Relaxed structures: Ag2ZnGeSe3Te

The Ge and Zn atoms of Ag2ZnGeSe3Te were arranged in different patterns on the sites that they share. All patterns used one cell of 16 atoms with 4 of these sites, and the atoms and the lattice relaxed.

Ag2ZnGeSe3Te (Amm2), relaxed in PBEsol (GPAW):
{"group": "Amm2", "cell": {"a": 7.887, "b": 8.456, "c": 12.258}, "sites": [["Ag", "4c", 0.2283, 0, 0.996], ["Ag", "4c", 0.2663, 0, 0.4961], ["Ge", "4d", 0, 0.2428, 0.7269], ["Se", "2a", 0, 0, 0.8407], ["Se", "2b", 0.5, 0, 0.3497], ["Se", "8f", 0.2508, 0.2493, 0.1164], ["Te", "2a", 0, 0, 0.354], ["Te", "2b", 0.5, 0, 0.8608], ["Zn", "4e", 0.5, 0.2426, 0.2458]]}

Ag2ZnGeSe3Te (Ama2), relaxed in PBEsol (GPAW):
{"group": "Ama2", "cell": {"a": 8.214, "b": 8.139, "c": 12.248}, "sites": [["Ag", "8c", 0.0159, 0.2593, 0.7439], ["Ge", "4b", 0.25, 0.4943, 0.9953], ["Se", "4a", 0, 0, 0.1118], ["Se", "4a", 0, 0, 0.6143], ["Se", "4b", 0.25, 0.2491, 0.8849], ["Te", "4b", 0.25, 0.2571, 0.3734], ["Zn", "4b", 0.25, 0.0096, 0.0111]]}
